Relaxed structures: KCl

In KCl, one K atom in 16 was replaced by Na or Rb. All runs used one cell of 32 atoms, in which the atoms and the lattice relaxed.

Na substituting for K in KCl (Fm-3m), 1 in 16, relaxed in PBEsol (Quantum ESPRESSO):
{"group": "Im-3m", "cell": {"a": 12.378}, "sites": [["Cl", "8c", 0.25, 0.25, 0.25], ["Cl", "12d", 0, 0.25, 0.5], ["Cl", "12e", 0, 0, 0.2395], ["K", "6b", 0, 0, 0.5], ["K", "24h", 0, 0.2486, 0.2486], ["Na", "2a", 0, 0, 0]]}

Rb substituting for K in KCl (Fm-3m), 1 in 16, relaxed in PBEsol (Quantum ESPRESSO):
{"group": "Im-3m", "cell": {"a": 12.489}, "sites": [["Cl", "8c", 0.25, 0.25, 0.25], ["Cl", "12d", 0, 0.25, 0.5], ["Cl", "12e", 0, 0, 0.255], ["K", "6b", 0, 0, 0.5], ["K", "24h", 0, 0.2507, 0.2507], ["Rb", "2a", 0, 0, 0]]}
